Relaxed structures: Au3AgIn2

In Au3AgIn2, every Ag atom was replaced by Co, Ni, Cu or Pd. Each began in the structure of Au3AgIn2, and the atoms and the lattice relaxed within its symmetry.

Au3CuIn2 (P3m1), held on the lattice of Au3AgIn2, relaxed in PBEsol:
{"group": "P3m1", "cell": {"a": 3.193, "c": 12.921}, "sites": [["Au", "1b", "1/3", "2/3", 0.2557], ["Au", "1c", "2/3", "1/3", 0.0844], ["Au", "1c", "2/3", "1/3", 0.7337], ["Cu", "1b", "1/3", "2/3", 0.5865], ["In", "1b", "1/3", "2/3", 0.9109], ["In", "1c", "2/3", "1/3", 0.4288]]}
